Relaxed structures: Pd2P

In Pd2P, one Pd atom in 16 was replaced by Cu, Zn or Pt. All runs used one cell of 24 atoms, in which the atoms and the lattice relaxed.

Pd2P (Fm-3m), relaxed in PBEsol:
{"group": "Fm-3m", "cell": {"a": 5.648}, "sites": [["P", "4a", 0, 0, 0], ["Pd", "8c", 0.25, 0.25, 0.25]]}

Pd2P (Fm-3m), relaxed in r2SCAN+SOC:
{"group": "Fm-3m", "cell": {"a": 5.691}, "sites": [["P", "4a", 0, 0, 0], ["Pd", "8c", 0.25, 0.25, 0.25]]}

Pd2P (Fm-3m), relaxed in HSE06:
{"group": "Fm-3m", "cell": {"a": 5.671}, "sites": [["P", "4a", 0, 0, 0], ["Pd", "8c", 0.25, 0.25, 0.25]]}

Pd2P (Fm-3m), relaxed in HISS:
{"group": "Fm-3m", "cell": {"a": 5.656}, "sites": [["P", "4a", 0, 0, 0], ["Pd", "8c", 0.25, 0.25, 0.25]]}

Cu substituting for Pd in Pd2P (Fm-3m), 1 in 16, relaxed in r2SCAN:
{"group": "F-43m", "cell": {"a": 11.353}, "sites": [["Cu", "4a", 0, 0, 0], ["P", "16e", 0.1219, 0.1219, 0.1219], ["P", "16e", 0.1255, 0.1255, 0.6255], ["Pd", "4b", 0, 0, 0.5], ["Pd", "4c", 0.25, 0.25, 0.25], ["Pd", "4d", 0.25, 0.25, 0.75], ["Pd", "24f", 0, 0, 0.2512], ["Pd", "24g", 0.0004, 0.25, 0.25]]}

Cu substituting for Pd in Pd2P (Fm-3m), 1 in 16, relaxed in PBEsol:
{"group": "F-43m", "cell": {"a": 11.269}, "sites": [["Cu", "4a", 0, 0, 0], ["P", "16e", 0.122, 0.122, 0.122], ["P", "16e", 0.1254, 0.1254, 0.6254], ["Pd", "4b", 0, 0, 0.5], ["Pd", "4c", 0.25, 0.25, 0.25], ["Pd", "4d", 0.25, 0.25, 0.75], ["Pd", "24f", 0, 0, 0.2512], ["Pd", "24g", 0.0006, 0.25, 0.25]]}

Cu substituting for Pd in Pd2P (Fm-3m), 1 in 16, relaxed in r2SCAN+SOC:
{"group": "F-43m", "cell": {"a": 11.353}, "sites": [["Cu", "4a", 0, 0, 0], ["P", "16e", 0.1219, 0.1219, 0.1219], ["P", "16e", 0.1254, 0.1254, 0.6254], ["Pd", "4b", 0, 0, 0.5], ["Pd", "4c", 0.25, 0.25, 0.25], ["Pd", "4d", 0.25, 0.25, 0.75], ["Pd", "24f", 0, 0, 0.251], ["Pd", "24g", 0.0004, 0.25, 0.25]]}

Cu substituting for Pd in Pd2P (Fm-3m), 1 in 16, relaxed in HSE06:
{"group": "F-43m", "cell": {"a": 11.319}, "sites": [["Cu", "4a", 0, 0, 0], ["P", "16e", 0.1223, 0.1223, 0.1223], ["P", "16e", 0.1257, 0.1257, 0.6257], ["Pd", "4b", 0, 0, 0.5], ["Pd", "4c", 0.25, 0.25, 0.25], ["Pd", "4d", 0.25, 0.25, 0.75], ["Pd", "24f", 0, 0, 0.2523], ["Pd", "24g", 0.0003, 0.25, 0.25]]}

Cu substituting for Pd in Pd2P (Fm-3m), 1 in 16, relaxed in HISS:
{"group": "F-43m", "cell": {"a": 11.288}, "sites": [["Cu", "4a", 0, 0, 0], ["P", "16e", 0.1223, 0.1223, 0.1223], ["P", "16e", 0.1258, 0.1258, 0.6258], ["Pd", "4b", 0, 0, 0.5], ["Pd", "4c", 0.25, 0.25, 0.25], ["Pd", "4d", 0.25, 0.25, 0.75], ["Pd", "24f", 0, 0, 0.2524], ["Pd", "24g", 0.0003, 0.25, 0.25]]}

Zn substituting for Pd in Pd2P (Fm-3m), 1 in 16, relaxed in r2SCAN:
{"group": "F-43m", "cell": {"a": 11.386}, "sites": [["P", "16e", 0.1251, 0.1251, 0.1251], ["P", "16e", 0.1252, 0.1252, 0.6252], ["Pd", "4b", 0, 0, 0.5], ["Pd", "4c", 0.25, 0.25, 0.25], ["Pd", "4d", 0.25, 0.25, 0.75], ["Pd", "24f", 0, 0, 0.2526], ["Pd", "24g", 0.0017, 0.25, 0.75], ["Zn", "4a", 0, 0, 0]]}

Zn substituting for Pd in Pd2P (Fm-3m), 1 in 16, relaxed in PBEsol:
{"group": "F-43m", "cell": {"a": 11.302}, "sites": [["P", "16e", 0.1252, 0.1252, 0.6252], ["P", "16e", 0.1253, 0.1253, 0.1253], ["Pd", "4b", 0, 0, 0.5], ["Pd", "4c", 0.25, 0.25, 0.25], ["Pd", "4d", 0.25, 0.25, 0.75], ["Pd", "24f", 0, 0, 0.2522], ["Pd", "24g", 0.0015, 0.25, 0.75], ["Zn", "4a", 0, 0, 0]]}

Zn substituting for Pd in Pd2P (Fm-3m), 1 in 16, relaxed in r2SCAN+SOC:
{"group": "F-43m", "cell": {"a": 11.386}, "sites": [["P", "16e", 0.1251, 0.1251, 0.1251], ["P", "16e", 0.1252, 0.1252, 0.6252], ["Pd", "4b", 0, 0, 0.5], ["Pd", "4c", 0.25, 0.25, 0.25], ["Pd", "4d", 0.25, 0.25, 0.75], ["Pd", "24f", 0, 0, 0.2526], ["Pd", "24g", 0.0016, 0.25, 0.75], ["Zn", "4a", 0, 0, 0]]}

Zn substituting for Pd in Pd2P (Fm-3m), 1 in 16, relaxed in HSE06:
{"group": "F-43m", "cell": {"a": 11.354}, "sites": [["P", "16e", 0.1253, 0.1253, 0.6253], ["P", "16e", 0.1256, 0.1256, 0.1256], ["Pd", "4b", 0, 0, 0.5], ["Pd", "4c", 0.25, 0.25, 0.25], ["Pd", "4d", 0.25, 0.25, 0.75], ["Pd", "24f", 0, 0, 0.2538], ["Pd", "24g", 0.0022, 0.25, 0.75], ["Zn", "4a", 0, 0, 0]]}

Zn substituting for Pd in Pd2P (Fm-3m), 1 in 16, relaxed in HISS:
{"group": "F-43m", "cell": {"a": 11.321}, "sites": [["P", "16e", 0.1253, 0.1253, 0.1253], ["P", "16e", 0.1254, 0.1254, 0.6254], ["Pd", "4b", 0, 0, 0.5], ["Pd", "4c", 0.25, 0.25, 0.25], ["Pd", "4d", 0.25, 0.25, 0.75], ["Pd", "24f", 0, 0, 0.2542], ["Pd", "24g", 0.0021, 0.25, 0.75], ["Zn", "4a", 0, 0, 0]]}

Pt substituting for Pd in Pd2P (Fm-3m), 1 in 16, relaxed in r2SCAN:
{"group": "F-43m", "cell": {"a": 11.386}, "sites": [["P", "16e", 0.123, 0.123, 0.123], ["P", "16e", 0.1261, 0.1261, 0.6261], ["Pd", "4b", 0, 0, 0.5], ["Pd", "4c", 0.25, 0.25, 0.25], ["Pd", "4d", 0.25, 0.25, 0.75], ["Pd", "24f", 0, 0, 0.2516], ["Pd", "24g", 0.0018, 0.25, 0.25], ["Pt", "4a", 0, 0, 0]]}

Pt substituting for Pd in Pd2P (Fm-3m), 1 in 16, relaxed in PBEsol:
{"group": "F-43m", "cell": {"a": 11.301}, "sites": [["P", "16e", 0.1239, 0.1239, 0.1239], ["P", "16e", 0.1258, 0.1258, 0.6258], ["Pd", "4b", 0, 0, 0.5], ["Pd", "4c", 0.25, 0.25, 0.25], ["Pd", "4d", 0.25, 0.25, 0.75], ["Pd", "24f", 0, 0, 0.2509], ["Pd", "24g", 0.0012, 0.25, 0.25], ["Pt", "4a", 0, 0, 0]]}

Pt substituting for Pd in Pd2P (Fm-3m), 1 in 16, relaxed in r2SCAN+SOC:
{"group": "F-43m", "cell": {"a": 11.386}, "sites": [["P", "16e", 0.123, 0.123, 0.123], ["P", "16e", 0.1262, 0.1262, 0.6262], ["Pd", "4b", 0, 0, 0.5], ["Pd", "4c", 0.25, 0.25, 0.25], ["Pd", "4d", 0.25, 0.25, 0.75], ["Pd", "24f", 0, 0, 0.2517], ["Pd", "24g", 0.0017, 0.25, 0.25], ["Pt", "4a", 0, 0, 0]]}

Pt substituting for Pd in Pd2P (Fm-3m), 1 in 16, relaxed in HSE06:
{"group": "F-43m", "cell": {"a": 11.346}, "sites": [["P", "16e", 0.1222, 0.1222, 0.1222], ["P", "16e", 0.1274, 0.1274, 0.6274], ["Pd", "4b", 0, 0, 0.5], ["Pd", "4c", 0.25, 0.25, 0.25], ["Pd", "4d", 0.25, 0.25, 0.75], ["Pd", "24f", 0, 0, 0.2519], ["Pd", "24g", 0.0032, 0.25, 0.25], ["Pt", "4a", 0, 0, 0]]}

Pt substituting for Pd in Pd2P (Fm-3m), 1 in 16, relaxed in HISS:
{"group": "F-43m", "cell": {"a": 11.318}, "sites": [["P", "16e", 0.1213, 0.1213, 0.1213], ["P", "16e", 0.1287, 0.1287, 0.6287], ["Pd", "4b", 0, 0, 0.5], ["Pd", "4c", 0.25, 0.25, 0.25], ["Pd", "4d", 0.25, 0.25, 0.75], ["Pd", "24f", 0, 0, 0.2526], ["Pd", "24g", 0.0045, 0.25, 0.25], ["Pt", "4a", 0, 0, 0]]}
